Relaxed structures: MgHg4S5

Films of MgHg4S5 with (100) faces were cut to different thicknesses. Each has the bulk's composition, and bare surfaces. Indices refer to the conventional cell of the ordered crystal (I-4m2). On the cubic axes of the simpler crystal in which Mg and Hg aren't told apart, (100) is of the type {110}. The in-plane lattice was held at the bulk's, and all atoms relaxed.

The (100) surface of MgHg4S5 (I-4m2), 4.1 Å film, relaxed in PBEsol (VASP):
20
Lattice="4.1475 0 0 0 28.9198 0 0 0 15.0738" pbc="T T F"
S 0 1.153 5.75
S 0 24.406 6.204
S 0 7.028 6.387
Mg 2.074 0.32 6.616
S 0 18.29 6.565
S 0 13.125 6.745
Hg 2.074 23.368 7.1
Hg 2.074 5.894 7.157
Hg 0 2.865 7.513
Hg 2.074 11.999 7.507
Hg 2.074 17.325 7.561
Hg 0 26.459 7.567
Hg 0 20.354 7.917
Hg 0 8.909 7.974
S 2.074 27.585 8.328
S 2.074 3.83 8.509
Mg 0 14.78 8.457
S 2.074 21.488 8.687
S 2.074 9.946 8.87
S 2.074 15.613 9.323

The (100) surface of MgHg4S5 (I-4m2), 6.2 Å film, relaxed in PBEsol (VASP):
30
Lattice="4.1475 0 0 0 28.9198 0 0 0 17.1475" pbc="T T F"
S 0 1.279 6.298
S 0 7.093 6.346
S 0 18.78 6.34
S 0 24.69 6.347
S 0 13.081 6.443
Mg 2.074 0.233 6.81
Hg 2.074 5.884 6.917
Hg 2.074 17.579 6.912
Hg 2.074 23.487 6.92
Hg 2.074 11.87 6.977
Hg 0 2.407 8.574
S 2.074 3.984 8.574
Hg 0 8.348 8.574
S 2.074 9.908 8.574
Mg 0 14.315 8.574
S 2.074 15.675 8.574
Hg 0 20.024 8.574
S 2.074 21.584 8.574
Hg 0 25.961 8.574
S 2.074 27.489 8.574
Hg 2.074 5.884 10.23
Hg 2.074 11.87 10.17
Hg 2.074 17.579 10.236
Hg 2.074 23.487 10.227
Mg 2.074 0.233 10.337
S 0 13.081 10.705
S 0 1.279 10.849
S 0 7.093 10.802
S 0 18.78 10.808
S 0 24.69 10.801

The (100) surface of MgHg4S5 (I-4m2), 8.3 Å film, relaxed in PBEsol (VASP):
40
Lattice="4.1475 0 0 0 28.9198 0 0 0 19.2213" pbc="T T F"
S 0 7.085 6.239
S 0 1.177 6.292
S 0 13.108 6.341
S 0 18.646 6.314
S 0 24.534 6.399
Hg 2.074 11.991 7.047
Mg 2.074 0.273 7.062
Hg 2.074 5.981 7.055
Hg 2.074 17.524 7.104
Hg 2.074 23.409 7.192
Hg 0 8.691 8.125
Hg 0 2.76 8.204
Hg 0 20.196 8.251
Mg 0 14.412 8.389
Hg 0 26.052 8.367
S 2.074 10.058 8.633
S 2.074 4.141 8.704
S 2.074 15.672 8.735
S 2.074 21.551 8.818
S 2.074 27.477 8.759
S 0 7.091 10.404
S 0 1.212 10.486
S 0 13.017 10.462
S 0 18.601 10.517
S 0 24.517 10.588
Mg 2.074 28.872 10.832
Hg 2.074 11.592 10.854
Hg 2.074 5.736 10.97
Hg 2.074 17.22 11.017
Hg 2.074 23.151 11.097
Hg 0 8.949 12.03
Hg 0 3.065 12.117
Mg 0 14.733 12.16
Hg 0 20.441 12.167
Hg 0 26.451 12.174
S 2.074 10.074 12.823
S 2.074 4.186 12.907
S 2.074 15.637 12.929
S 2.074 27.568 12.88
S 2.074 21.545 12.983
